Computed properties of NiSnO3 (R3c)

NiSnO3 was modelled from MnTiO3 (R3c) by replacing Mn by Ni, then replacing Ti by Sn.

The geometry is from r2SCAN (VASP, 520 eV cutoff) under symmetry constraints. Single-point runs followed with the hybrid HSE06 (VASP). Values from PBEsol (VASP) and the machine-learned potential SevenNet-l3i5 follow a separate relaxation.

Computing times, on virtual CPUs of a shared server
Method | k-points | One run
r2SCAN (VASP) | 6×6×6 | not given
r2SCAN (GPAW) | 6×6×6 | 7 min on 8 CPUs
PBEsol (VASP) | 6×6×6 | not given
mBJ (VASP) | 6×6×6 | not given
HSE06 (VASP) | 3×3×3 | not given
SevenNet-l3i5 | n/a | under 1 s on 1 CPU
One run is the wall time to compute the 10-atom cell from scratch, at fixed geometry with those k-points, plus any analysis of its bands, orbitals and charges, which differs between methods.

Bulk NiSnO3 was computed with one antiparallel order, which can lower its symmetry. At its relaxed geometry under PBEsol, the parallel order ends about 105 meV per magnetic atom higher, and no other order was tried.

Trigonal, R3c (No. 161, hexagonal axes), with a = 5.216 Å, c = 14.001 Å
O 18b (0.0327, 0.3646, 0.2736)
Sn 6a (0, 0, 0.0042)
Ni 6a (0, 0, 0.2085)

Ni has 6 O at 2.04 to 2.12 Å; Sn has 6 O at 2.04 to 2.13 Å.

At 0 K, SevenNet-l3i5 finds no imaginary vibration in a supercell of 80 atoms.

Property | Method and value
Band gap (eV) | r2SCAN gives 1.41, HSE06 gives 2.94, PBEsol gives 0.16
Formation energy (eV/atom) | r2SCAN gives −1.598, PBEsol gives −1.319
Volume per atom (Å³) | r2SCAN gives 11.00, PBEsol gives 10.89, SevenNet-l3i5 gives 11.41
Bulk modulus (GPa) | SevenNet-l3i5 gives 161
Harmonic-mean electron mass (m_e) | r2SCAN gives 0.291

In r2SCAN the valence edge is mainly Ni d and O p; the conduction edge is mainly Sn s and O s.